Relaxed structures: TaSe2

In TaSe2, one Ta atom in 8 was replaced by Sc, Nb or Sb. All runs used one cell of 24 atoms, in which the atoms and the lattice relaxed.

TaSe2 (P63/mmc), relaxed in rev-vdW-DF2 (CP2K):
{"group": "P6_3/mmc", "cell": {"a": 3.458, "c": 13.118}, "sites": [["Se", "4f", "1/3", "2/3", 0.1216], ["Ta", "2d", "1/3", "2/3", 0.75]]}

Sc substituting for Ta in TaSe2 (P63/mmc), 1 in 8, relaxed in r2SCAN+D3(BJ) (our DFT code):
{"group": "P-6m2", "cell": {"a": 6.961, "c": 12.998}, "sites": [["Sc", "1a", 0, 0, 0], ["Se", "2g", 0, 0, 0.3779], ["Se", "2i", "2/3", "1/3", 0.1214], ["Se", "6n", 0.1699, 0.3399, 0.1307], ["Se", "6n", 0.5018, 0.0035, 0.3715], ["Ta", "1f", "2/3", "1/3", 0.5], ["Ta", "3j", 0.0222, 0.5111, 0], ["Ta", "3k", 0.1743, 0.3486, 0.5]]}

Sc substituting for Ta in TaSe2 (P63/mmc), 1 in 8, relaxed in HSE06+D3(BJ) (our DFT code):
{"group": "P-6m2", "cell": {"a": 6.855, "c": 12.498}, "sites": [["Sc", "1a", 0, 0, 0], ["Se", "2g", 0, 0, 0.3736], ["Se", "2i", "2/3", "1/3", 0.126], ["Se", "6n", 0.1696, 0.3392, 0.1361], ["Se", "6n", 0.5023, 0.0046, 0.366], ["Ta", "1f", "2/3", "1/3", 0.5], ["Ta", "3j", 0.0223, 0.5112, 0], ["Ta", "3k", 0.1748, 0.3497, 0.5]]}

Sc substituting for Ta in TaSe2 (P63/mmc), 1 in 8, relaxed in rev-vdW-DF2 (CP2K):
{"group": "P-6m2", "cell": {"a": 6.979, "c": 13.085}, "sites": [["Sc", "1a", 0, 0, 0], ["Se", "2g", 0, 0, 0.3755], ["Se", "2i", "2/3", "1/3", 0.1228], ["Se", "6n", 0.1701, 0.3401, 0.1313], ["Se", "6n", 0.5011, 0.0022, 0.3708], ["Ta", "1f", "2/3", "1/3", 0.5], ["Ta", "3j", 0.0185, 0.5092, 0], ["Ta", "3k", 0.1718, 0.3437, 0.5]]}

Nb substituting for Ta in TaSe2 (P63/mmc), 1 in 8, relaxed in r2SCAN+D3(BJ) (our DFT code):
{"group": "P-6m2", "cell": {"a": 6.906, "c": 12.975}, "sites": [["Nb", "1a", 0, 0, 0], ["Se", "2g", 0, 0, 0.377], ["Se", "2i", "2/3", "1/3", 0.1227], ["Se", "6n", 0.1657, 0.3315, 0.1295], ["Se", "6n", 0.5016, 0.0032, 0.3707], ["Ta", "1f", "2/3", "1/3", 0.5], ["Ta", "3j", 0.0154, 0.5077, 0], ["Ta", "3k", 0.174, 0.348, 0.5]]}

Nb substituting for Ta in TaSe2 (P63/mmc), 1 in 8, relaxed in rVV10 (our DFT code):
{"group": "P-6m2", "cell": {"a": 6.997, "c": 13.077}, "sites": [["Nb", "1a", 0, 0, 0], ["Se", "2g", 0, 0, 0.3712], ["Se", "2i", "2/3", "1/3", 0.1249], ["Se", "6n", 0.1661, 0.3321, 0.1309], ["Se", "6n", 0.5002, 0.0005, 0.3703], ["Ta", "1f", "2/3", "1/3", 0.5], ["Ta", "3j", 0.0132, 0.5066, 0], ["Ta", "3k", 0.1675, 0.3351, 0.5]]}

Nb substituting for Ta in TaSe2 (P63/mmc), 1 in 8, relaxed in HSE06+D3(BJ) (our DFT code):
{"group": "P-6m2", "cell": {"a": 6.794, "c": 12.462}, "sites": [["Nb", "1a", 0, 0, 0], ["Se", "2g", 0, 0, 0.3726], ["Se", "2i", "2/3", "1/3", 0.1269], ["Se", "6n", 0.1647, 0.3293, 0.1351], ["Se", "6n", 0.5021, 0.0042, 0.3649], ["Ta", "1f", "2/3", "1/3", 0.5], ["Ta", "3j", 0.0166, 0.5083, 0], ["Ta", "3k", 0.1747, 0.3493, 0.5]]}

Nb substituting for Ta in TaSe2 (P63/mmc), 1 in 8, relaxed in rev-vdW-DF2 (CP2K):
{"group": "P-6m2", "cell": {"a": 6.923, "c": 13.105}, "sites": [["Nb", "1a", 0, 0, 0], ["Se", "2g", 0, 0, 0.3747], ["Se", "2i", "2/3", "1/3", 0.1246], ["Se", "6n", 0.1667, 0.3334, 0.13], ["Se", "6n", 0.5009, 0.0018, 0.3705], ["Ta", "1f", "2/3", "1/3", 0.5], ["Ta", "3j", 0.0109, 0.5054, 0], ["Ta", "3k", 0.1711, 0.3421, 0.5]]}

Sb substituting for Ta in TaSe2 (P63/mmc), 1 in 8, relaxed in r2SCAN+D3(BJ) (our DFT code):
{"group": "P-6m2", "cell": {"a": 7.009, "c": 12.978}, "sites": [["Sb", "1a", 0, 0, 0], ["Se", "2g", 0, 0, 0.378], ["Se", "2i", "2/3", "1/3", 0.122], ["Se", "6n", 0.1767, 0.3534, 0.1329], ["Se", "6n", 0.5018, 0.0035, 0.372], ["Ta", "1f", "2/3", "1/3", 0.5], ["Ta", "3j", 0.0186, 0.5093, 0], ["Ta", "3k", 0.1741, 0.3483, 0.5]]}

Sb substituting for Ta in TaSe2 (P63/mmc), 1 in 8, relaxed in rVV10 (our DFT code):
{"group": "P-6m2", "cell": {"a": 7.118, "c": 13.04}, "sites": [["Sb", "1a", 0, 0, 0], ["Se", "2g", 0, 0, 0.3759], ["Se", "2i", "2/3", "1/3", 0.1238], ["Se", "6n", 0.1776, 0.3552, 0.1351], ["Se", "6n", 0.5015, 0.0031, 0.3704], ["Ta", "1f", "2/3", "1/3", 0.5], ["Ta", "3j", 0.0174, 0.5087, 0], ["Ta", "3k", 0.1734, 0.3469, 0.5]]}

Sb substituting for Ta in TaSe2 (P63/mmc), 1 in 8, relaxed in HSE06+D3(BJ) (our DFT code):
{"group": "P-6m2", "cell": {"a": 6.886, "c": 12.48}, "sites": [["Sb", "1a", 0, 0, 0], ["Se", "2g", 0, 0, 0.3736], ["Se", "2i", "2/3", "1/3", 0.127], ["Se", "6n", 0.1761, 0.3521, 0.1388], ["Se", "6n", 0.5023, 0.0046, 0.3663], ["Ta", "1f", "2/3", "1/3", 0.5], ["Ta", "3j", 0.0189, 0.5094, 0], ["Ta", "3k", 0.1747, 0.3494, 0.5]]}

Sb substituting for Ta in TaSe2 (P63/mmc), 1 in 8, relaxed in rev-vdW-DF2 (CP2K):
{"group": "P-6m2", "cell": {"a": 7.037, "c": 13.108}, "sites": [["Sb", "1a", 0, 0, 0], ["Se", "2g", 0, 0, 0.3767], ["Se", "2i", "2/3", "1/3", 0.1229], ["Se", "6n", 0.1787, 0.3573, 0.1343], ["Se", "6n", 0.5014, 0.0027, 0.3717], ["Ta", "1f", "2/3", "1/3", 0.5], ["Ta", "3j", 0.0161, 0.5081, 0], ["Ta", "3k", 0.1727, 0.3453, 0.5]]}
